SBr3 (Cm)

This crystal was built from TeBr3 (Cm) by replacing Te by S.

VASP relaxed the cell in HSE06+D3, with PBE PAW potentials (S, Br), a 370 eV cutoff, Gaussian smearing of 0.02 eV, 25% exact exchange screened at 0.2 1/Å, and energies, forces and stresses corrected to twice the k-points along each axis by r2SCAN's change. A copy was also relaxed with r2SCAN+D3(BJ) (VASP) and the machine-learned potential PET-OMAD-S+D3(BJ).

Computing times, on virtual CPUs of a shared Intel Xeon server
Method | k-points | One run
HSE06+D3 (VASP) | 3×3×3 | not given
r2SCAN+D3(BJ) (VASP) | 4×4×4 | not given
GLLB-SC (GPAW) | 4×4×4 | 61 s on 2 CPUs
TASK (GPAW) | 4×4×4 | 2.4 min on 2 CPUs
DD-r2SCANH (VASP) | 3×3×2 | not given
PET-OMAD-S+D3(BJ) | n/a | under 1 s on 1 CPU
One run is the wall time to compute the 8-atom cell from scratch, at fixed geometry with those k-points, plus any analysis of its bands, orbitals and charges, which differs between methods. One run of DD-r2SCANH (VASP) leaves out the run for its permittivity. Semilocal runs correct the energies, forces and stresses of HSE06+D3 (VASP) for a coarse k-mesh, and a single run's time leaves them out.

A machine-learned potential finds that this structure, once disturbed, distorts and gains at least 6 meV per atom. The formation energy's elemental references include the Br2 molecule and the S8 molecule. HSE06+D3 (VASP): In tests on layered crystals, this functional mostly had a layer's own lattice within 1%, but put the layers 2 to 3% too far apart. The HSE06+D3 k-mesh is coarse, which can put its gap about 0.05 eV off.

The crystal is monoclinic (Cm). Its primitive cell in extended XYZ format, in Å:
8
Lattice="3.4019 -5.7126 -0.0954 3.4019 5.7126 -0.0954 -2.525 0 6.7297" pbc="T T T"
Br 5.085 0 1.273
Br 3.014 0 4.539
Br 1.307 -1.697 1.786
Br 1.307 1.697 1.786
Br -0.768 -1.697 5.242
Br -0.768 1.697 5.242
S 1.023 -4.594 6.606
S 1.023 4.594 6.606

At 0 K, rev-vdW-DF2 in the program VASP finds almost no stiffness against one strain.

Method | Band gap (eV) | Formation energy (eV/atom) | Volume per atom (Å³) | Highest TO phonon at Γ (cm⁻¹)
HSE06+D3 | 2.28 | n/a | 32.35 | n/a
r2SCAN+D3(BJ) | 1.32 | −0.174 | 29.67 | n/a
PET-OMAD-S+D3(BJ) | n/a | −0.297 | 26.25 | 349

In HSE06+D3 the gap is nearly direct; the valence edge is mainly Br p. Local-orbital vdW-DF in the program SIESTA disagrees on the band gap, giving 0.59 eV. The hybrid DD-r2SCANH in the program VASP disagrees on the band gap, giving 2.89 eV.